Relaxed structures: Pb3CdTe4

Biaxial strain was applied to Pb3CdTe4 in the (001) plane. Positive strain is tensile. Indices refer to the conventional cell of the ordered crystal (Pmmm). On the cubic axes of the simpler crystal in which Cd and Pb aren't told apart, (001) is of the type {110}. The atoms and the rest of the lattice relaxed, so that the only stress is the imposed one.

Pb3CdTe4 (Pmmm), relaxed in BEEF-vdW (VASP):
{"group": "Pmmm", "cell": {"a": 4.606, "b": 6.583, "c": 9.206}, "sites": [["Cd", "1c", 0, 0, 0.5], ["Pb", "1a", 0, 0, 0], ["Pb", "2t", 0.5, 0.5, 0.253], ["Te", "1e", 0, 0.5, 0], ["Te", "1g", 0, 0.5, 0.5], ["Te", "2s", 0.5, 0, 0.267]]}

Pb3CdTe4 (Pmmm), relaxed in HISS+SOC (our DFT code):
{"group": "Pmmm", "cell": {"a": 4.5, "b": 6.41, "c": 9.012}, "sites": [["Cd", "1c", 0, 0, 0.5], ["Pb", "1a", 0, 0, 0], ["Pb", "2t", 0.5, 0.5, 0.2537], ["Te", "1e", 0, 0.5, 0], ["Te", "1g", 0, 0.5, 0.5], ["Te", "2s", 0.5, 0, 0.2683]]}

Pb3CdTe4 (Pmmm), -2% biaxial strain in the (001) plane, relaxed in r2SCAN (our DFT code):
{"group": "Pmmm", "cell": {"a": 4.437, "b": 6.346, "c": 9.188}, "sites": [["Cd", "1c", 0, 0, 0.5], ["Pb", "1a", 0, 0, 0], ["Pb", "2t", 0.5, 0.5, 0.2528], ["Te", "1e", 0, 0.5, 0], ["Te", "1g", 0, 0.5, 0.5], ["Te", "2s", 0.5, 0, 0.2681]]}

Pb3CdTe4 (Pmmm), -2% biaxial strain in the (001) plane, relaxed in PBEsol (our DFT code):
{"group": "Pmmm", "cell": {"a": 4.382, "b": 6.257, "c": 9.05}, "sites": [["Cd", "1c", 0, 0, 0.5], ["Pb", "1a", 0, 0, 0], ["Pb", "2t", 0.5, 0.5, 0.2521], ["Te", "1e", 0, 0.5, 0], ["Te", "1g", 0, 0.5, 0.5], ["Te", "2s", 0.5, 0, 0.2682]]}

Pb3CdTe4 (Pmmm), -2% biaxial strain in the (001) plane, relaxed in HSE06 (our DFT code):
{"group": "Pmmm", "cell": {"a": 4.429, "b": 6.315, "c": 9.177}, "sites": [["Cd", "1c", 0, 0, 0.5], ["Pb", "1a", 0, 0, 0], ["Pb", "2t", 0.5, 0.5, 0.2533], ["Te", "1e", 0, 0.5, 0], ["Te", "1g", 0, 0.5, 0.5], ["Te", "2s", 0.5, 0, 0.2678]]}

Pb3CdTe4 (Pmmm), -2% biaxial strain in the (001) plane, relaxed in HISS+SOC (our DFT code):
{"group": "Pmmm", "cell": {"a": 4.41, "b": 6.282, "c": 9.146}, "sites": [["Cd", "1c", 0, 0, 0.5], ["Pb", "1a", 0, 0, 0], ["Pb", "2t", 0.5, 0.5, 0.2535], ["Te", "1e", 0, 0.5, 0], ["Te", "1g", 0, 0.5, 0.5], ["Te", "2s", 0.5, 0, 0.268]]}

Pb3CdTe4 (Pmmm), -1% biaxial strain in the (001) plane, relaxed in r2SCAN (our DFT code):
{"group": "Pmmm", "cell": {"a": 4.482, "b": 6.411, "c": 9.123}, "sites": [["Cd", "1c", 0, 0, 0.5], ["Pb", "1a", 0, 0, 0], ["Pb", "2t", 0.5, 0.5, 0.253], ["Te", "1e", 0, 0.5, 0], ["Te", "1g", 0, 0.5, 0.5], ["Te", "2s", 0.5, 0, 0.2682]]}

Pb3CdTe4 (Pmmm), -1% biaxial strain in the (001) plane, relaxed in PBEsol (our DFT code):
{"group": "Pmmm", "cell": {"a": 4.427, "b": 6.321, "c": 8.983}, "sites": [["Cd", "1c", 0, 0, 0.5], ["Pb", "1a", 0, 0, 0], ["Pb", "2t", 0.5, 0.5, 0.2524], ["Te", "1e", 0, 0.5, 0], ["Te", "1g", 0, 0.5, 0.5], ["Te", "2s", 0.5, 0, 0.2686]]}

Pb3CdTe4 (Pmmm), -1% biaxial strain in the (001) plane, relaxed in HSE06 (our DFT code):
{"group": "Pmmm", "cell": {"a": 4.474, "b": 6.379, "c": 9.111}, "sites": [["Cd", "1c", 0, 0, 0.5], ["Pb", "1a", 0, 0, 0], ["Pb", "2t", 0.5, 0.5, 0.2534], ["Te", "1e", 0, 0.5, 0], ["Te", "1g", 0, 0.5, 0.5], ["Te", "2s", 0.5, 0, 0.268]]}

Pb3CdTe4 (Pmmm), -1% biaxial strain in the (001) plane, relaxed in HISS+SOC (our DFT code):
{"group": "Pmmm", "cell": {"a": 4.455, "b": 6.346, "c": 9.078}, "sites": [["Cd", "1c", 0, 0, 0.5], ["Pb", "1a", 0, 0, 0], ["Pb", "2t", 0.5, 0.5, 0.2536], ["Te", "1e", 0, 0.5, 0], ["Te", "1g", 0, 0.5, 0.5], ["Te", "2s", 0.5, 0, 0.2681]]}

Pb3CdTe4 (Pmmm), +1% biaxial strain in the (001) plane, relaxed in r2SCAN (our DFT code):
{"group": "Pmmm", "cell": {"a": 4.573, "b": 6.541, "c": 9.0}, "sites": [["Cd", "1c", 0, 0, 0.5], ["Pb", "1a", 0, 0, 0], ["Pb", "2t", 0.5, 0.5, 0.2533], ["Te", "1e", 0, 0.5, 0], ["Te", "1g", 0, 0.5, 0.5], ["Te", "2s", 0.5, 0, 0.2681]]}

Pb3CdTe4 (Pmmm), +1% biaxial strain in the (001) plane, relaxed in PBEsol (our DFT code):
{"group": "Pmmm", "cell": {"a": 4.516, "b": 6.449, "c": 8.859}, "sites": [["Cd", "1c", 0, 0, 0.5], ["Pb", "1a", 0, 0, 0], ["Pb", "2t", 0.5, 0.5, 0.2528], ["Te", "1e", 0, 0.5, 0], ["Te", "1g", 0, 0.5, 0.5], ["Te", "2s", 0.5, 0, 0.2687]]}

Pb3CdTe4 (Pmmm), +1% biaxial strain in the (001) plane, relaxed in HSE06 (our DFT code):
{"group": "Pmmm", "cell": {"a": 4.565, "b": 6.508, "c": 8.983}, "sites": [["Cd", "1c", 0, 0, 0.5], ["Pb", "1a", 0, 0, 0], ["Pb", "2t", 0.5, 0.5, 0.2536], ["Te", "1e", 0, 0.5, 0], ["Te", "1g", 0, 0.5, 0.5], ["Te", "2s", 0.5, 0, 0.2681]]}

Pb3CdTe4 (Pmmm), +1% biaxial strain in the (001) plane, relaxed in HISS+SOC (our DFT code):
{"group": "Pmmm", "cell": {"a": 4.545, "b": 6.474, "c": 8.947}, "sites": [["Cd", "1c", 0, 0, 0.5], ["Pb", "1a", 0, 0, 0], ["Pb", "2t", 0.5, 0.5, 0.2538], ["Te", "1e", 0, 0.5, 0], ["Te", "1g", 0, 0.5, 0.5], ["Te", "2s", 0.5, 0, 0.2684]]}

Pb3CdTe4 (Pmmm), +2% biaxial strain in the (001) plane, relaxed in r2SCAN (our DFT code):
{"group": "Pmmm", "cell": {"a": 4.618, "b": 6.605, "c": 8.942}, "sites": [["Cd", "1c", 0, 0, 0.5], ["Pb", "1a", 0, 0, 0], ["Pb", "2t", 0.5, 0.5, 0.2535], ["Te", "1e", 0, 0.5, 0], ["Te", "1g", 0, 0.5, 0.5], ["Te", "2s", 0.5, 0, 0.2681]]}

Pb3CdTe4 (Pmmm), +2% biaxial strain in the (001) plane, relaxed in PBEsol (our DFT code):
{"group": "Pmmm", "cell": {"a": 4.561, "b": 6.513, "c": 8.801}, "sites": [["Cd", "1c", 0, 0, 0.5], ["Pb", "1a", 0, 0, 0], ["Pb", "2t", 0.5, 0.5, 0.2529], ["Te", "1e", 0, 0.5, 0], ["Te", "1g", 0, 0.5, 0.5], ["Te", "2s", 0.5, 0, 0.2686]]}

Pb3CdTe4 (Pmmm), +2% biaxial strain in the (001) plane, relaxed in BEEF-vdW (VASP):
{"group": "Pmmm", "cell": {"a": 4.697, "b": 6.714, "c": 9.09}, "sites": [["Cd", "1c", 0, 0, 0.5], ["Pb", "1a", 0, 0, 0], ["Pb", "2t", 0.5, 0.5, 0.2532], ["Te", "1e", 0, 0.5, 0], ["Te", "1g", 0, 0.5, 0.5], ["Te", "2s", 0.5, 0, 0.2668]]}

Pb3CdTe4 (Pmmm), +2% biaxial strain in the (001) plane, relaxed in HSE06 (our DFT code):
{"group": "Pmmm", "cell": {"a": 4.61, "b": 6.573, "c": 8.923}, "sites": [["Cd", "1c", 0, 0, 0.5], ["Pb", "1a", 0, 0, 0], ["Pb", "2t", 0.5, 0.5, 0.2537], ["Te", "1e", 0, 0.5, 0], ["Te", "1g", 0, 0.5, 0.5], ["Te", "2s", 0.5, 0, 0.268]]}

Pb3CdTe4 (Pmmm), +2% biaxial strain in the (001) plane, relaxed in HISS+SOC (our DFT code):
{"group": "Pmmm", "cell": {"a": 4.59, "b": 6.538, "c": 8.886}, "sites": [["Cd", "1c", 0, 0, 0.5], ["Pb", "1a", 0, 0, 0], ["Pb", "2t", 0.5, 0.5, 0.2539], ["Te", "1e", 0, 0.5, 0], ["Te", "1g", 0, 0.5, 0.5], ["Te", "2s", 0.5, 0, 0.2684]]}

Pb3CdTe4 (Pmmm), +2% biaxial strain in the (001) plane, other dimensions held, relaxed in r2SCAN (our DFT code):
{"group": "Pmmm", "cell": {"a": 4.618, "b": 6.605, "c": 9.061}, "sites": [["Cd", "1c", 0, 0, 0.5], ["Pb", "1a", 0, 0, 0], ["Pb", "2t", 0.5, 0.5, 0.2536], ["Te", "1e", 0, 0.5, 0], ["Te", "1g", 0, 0.5, 0.5], ["Te", "2s", 0.5, 0, 0.2683]]}

Pb3CdTe4 (Pmmm), +2% biaxial strain in the (001) plane, other dimensions held, relaxed in PBEsol (our DFT code):
{"group": "Pmmm", "cell": {"a": 4.561, "b": 6.513, "c": 8.92}, "sites": [["Cd", "1c", 0, 0, 0.5], ["Pb", "1a", 0, 0, 0], ["Pb", "2t", 0.5, 0.5, 0.253], ["Te", "1e", 0, 0.5, 0], ["Te", "1g", 0, 0.5, 0.5], ["Te", "2s", 0.5, 0, 0.2688]]}

Pb3CdTe4 (Pmmm), +2% biaxial strain in the (001) plane, other dimensions held, relaxed in HSE06 (our DFT code):
{"group": "Pmmm", "cell": {"a": 4.61, "b": 6.573, "c": 9.047}, "sites": [["Cd", "1c", 0, 0, 0.5], ["Pb", "1a", 0, 0, 0], ["Pb", "2t", 0.5, 0.5, 0.2539], ["Te", "1e", 0, 0.5, 0], ["Te", "1g", 0, 0.5, 0.5], ["Te", "2s", 0.5, 0, 0.2684]]}

Pb3CdTe4 (Pmmm), +2% biaxial strain in the (001) plane, other dimensions held, relaxed in HISS+SOC (our DFT code):
{"group": "Pmmm", "cell": {"a": 4.59, "b": 6.538, "c": 9.012}, "sites": [["Cd", "1c", 0, 0, 0.5], ["Pb", "1a", 0, 0, 0], ["Pb", "2t", 0.5, 0.5, 0.2541], ["Te", "1e", 0, 0.5, 0], ["Te", "1g", 0, 0.5, 0.5], ["Te", "2s", 0.5, 0, 0.2688]]}
